Hf2MoN (Immm)

This crystal was modelled from Hf2TiN (Immm) by replacing Ti by Zr, then replacing Zr by Mo.

Method
Structure relaxed by r2SCAN in our DFT code. Relaxed separately: the hybrid HSE06 (our DFT code), PBEsol (our DFT code) and the machine-learned potential SevenNet-l3i5.

Computing times, on virtual CPUs of a shared AMD EPYC server
Method | k-points | One run
r2SCAN (our DFT code) | 12×12×12 | 66 s on 1 CPU
PBEsol (our DFT code) | 12×12×12 | 54 s on 1 CPU
r2SCAN+SOC (our DFT code) | 12×12×12 | 1.9 min on 2 CPUs
HSE06 (our DFT code) | 10×10×10 | 41 s on 8 CPUs
SevenNet-l3i5 | n/a | under 1 s on 1 CPU
PBEsol+DMFT (w2dynamics) | 12×12×12 | not given
One run is the wall time to compute the 4-atom cell from scratch, at fixed geometry with those k-points, plus any analysis of its bands, orbitals and charges, which differs between methods. DMFT's k-points and times are for primitive cells, which can have fewer atoms, and one run covers its bands and all the iterations of its loop.

The Fermi velocity is from interpolated bands, which at times puts it 10 to 20% too low. HSE06 tends to make a metal's bands too wide and its moments too large, so a GGA is often nearer to measurement. The density of states is a broadened average over interpolated bands, and can be 20% or more from the value at the Fermi level itself.

Structure
The crystal is orthorhombic (Immm). Its primitive cell in fractional coordinates:
a, b, c = 3.28, 3.998, 5.549 Å; α, β, γ = 111.11°, 107.19°, 90°
N 0 0.5 0
Mo 0 0 0
Hf 0.6571 0.6571 0.3141
Hf 0.3429 0.3429 0.6859

Properties
Property | Method and value
Formation energy (eV/atom) | r2SCAN gives −0.688, HSE06 gives −0.628, PBEsol gives −0.716, SevenNet-l3i5 gives −0.724
Volume per atom (Å³) | r2SCAN gives 16.09, HSE06 gives 16.12, PBEsol gives 15.72, SevenNet-l3i5 gives 15.87
Bulk modulus (GPa) | SevenNet-l3i5 gives 187
Density of states at E_F (states/eV per atom) | r2SCAN gives 0.62, HSE06 gives 0.53, PBEsol gives 0.64
Highest phonon at Γ (cm⁻¹) | r2SCAN gives 714, HSE06 gives 750, PBEsol gives 730, SevenNet-l3i5 gives 574
Mean Fermi velocity (10⁵ m/s) | r2SCAN gives 3.1, HSE06 gives 3.6, PBEsol gives 3.1

It has no band gap in r2SCAN, and the states at the Fermi level are mainly Hf d and Mo d. It has none in HSE06 either. Local-orbital LDA in the program SIESTA disagrees on the formation energy, giving −0.964 eV/atom. Dynamical mean-field theory (PBEsol+DMFT in w2dynamics; U = 3.7 eV and J = 0.53 eV on Mo d; a static U of 6 eV on N p) describes the paramagnet at 600 K. Such results depend on U and J, and some true Mott insulators stay metals. The paramagnet is a Fermi liquid. It has a mass enhancement of 1.1 and no large unscreened d moment.

Stability
At 0 K, r2SCAN finds no imaginary vibration at the zone centre, though PBEsol finds almost no stiffness against one strain.